Relaxed structures: Ag3Zn3Sn2

Biaxial strain was applied to Ag3Zn3Sn2 in the (010) plane. Positive strain is tensile. Indices refer to the conventional cell of the ordered crystal (Pm). The atoms and the rest of the lattice relaxed, so that the only stress is the imposed one.

Ag3Zn3Sn2 (Pm), relaxed in PBEsol (VASP):
{"group": "Pm", "cell": {"a": 5.594, "b": 4.289, "c": 6.123, "beta": 90.82}, "sites": [["Ag", "1a", 0.2692, 0, 0.1502], ["Ag", "1a", 0.4997, 0, 0.7428], ["Ag", "1b", 0.9798, 0.5, 0.2565], ["Sn", "1a", 0.0022, 0, 0.5971], ["Sn", "1b", 0.4956, 0.5, 0.4015], ["Zn", "1a", 0.7482, 0, 0.1218], ["Zn", "1b", 0.2421, 0.5, 0.8735], ["Zn", "1b", 0.763, 0.5, 0.8566]]}

Ag3Zn3Sn2 (Pm), -0.5% biaxial strain in the (010) plane, relaxed in PBEsol (VASP):
{"group": "Pm", "cell": {"a": 5.566, "b": 4.316, "c": 6.093, "beta": 90.85}, "sites": [["Ag", "1a", 0.2685, 0, 0.1506], ["Ag", "1a", 0.4999, 0, 0.7421], ["Ag", "1b", 0.9803, 0.5, 0.2566], ["Sn", "1a", 0.0019, 0, 0.598], ["Sn", "1b", 0.4952, 0.5, 0.4004], ["Zn", "1a", 0.7494, 0, 0.1229], ["Zn", "1b", 0.2431, 0.5, 0.8731], ["Zn", "1b", 0.7616, 0.5, 0.8564]]}

Ag3Zn3Sn2 (Pm), +0.5% biaxial strain in the (010) plane, relaxed in PBEsol (VASP):
{"group": "Pm", "cell": {"a": 5.622, "b": 4.265, "c": 6.155, "beta": 90.85}, "sites": [["Ag", "1a", 0.2701, 0, 0.1501], ["Ag", "1a", 0.4994, 0, 0.7435], ["Ag", "1b", 0.9795, 0.5, 0.2562], ["Sn", "1a", 0.0024, 0, 0.5963], ["Sn", "1b", 0.4964, 0.5, 0.4025], ["Zn", "1a", 0.7469, 0, 0.1211], ["Zn", "1b", 0.241, 0.5, 0.8738], ["Zn", "1b", 0.7644, 0.5, 0.8565]]}

Ag3Zn3Sn2 (Pm), +1% biaxial strain in the (010) plane, relaxed in PBEsol (VASP):
{"group": "Pm", "cell": {"a": 5.65, "b": 4.241, "c": 6.185, "beta": 90.85}, "sites": [["Ag", "1a", 0.2708, 0, 0.1503], ["Ag", "1a", 0.499, 0, 0.7443], ["Ag", "1b", 0.979, 0.5, 0.2558], ["Sn", "1a", 0.0026, 0, 0.5957], ["Sn", "1b", 0.4972, 0.5, 0.4033], ["Zn", "1a", 0.7453, 0, 0.1204], ["Zn", "1b", 0.2401, 0.5, 0.8743], ["Zn", "1b", 0.766, 0.5, 0.856]]}

Ag3Zn3Sn2 (Pm), +1% biaxial strain in the (010) plane, other dimensions held, relaxed in PBEsol (VASP):
{"group": "Pm", "cell": {"a": 5.65, "b": 4.289, "c": 6.185, "beta": 90.85}, "sites": [["Ag", "1a", 0.2703, 0, 0.151], ["Ag", "1a", 0.4989, 0, 0.745], ["Ag", "1b", 0.979, 0.5, 0.2542], ["Sn", "1a", 0.0026, 0, 0.5954], ["Sn", "1b", 0.4966, 0.5, 0.4029], ["Zn", "1a", 0.747, 0, 0.1206], ["Zn", "1b", 0.2415, 0.5, 0.8752], ["Zn", "1b", 0.7642, 0.5, 0.8558]]}
